Relaxed structures: Fe3Ni2

In Fe3Ni2, every Fe atom was replaced by Mn, Ru or W. Each began in the structure of Fe3Ni2, and the atoms and the lattice relaxed within its symmetry.

W3Ni2 (Immm), held on the lattice of Fe3Ni2, relaxed in PBE (VASP):
{"group": "Immm", "cell": {"a": 2.632, "b": 3.266, "c": 13.349}, "sites": [["Ni", "4i", 0, 0, 0.2062], ["W", "2a", 0, 0, 0], ["W", "4i", 0, 0, 0.3842]]}
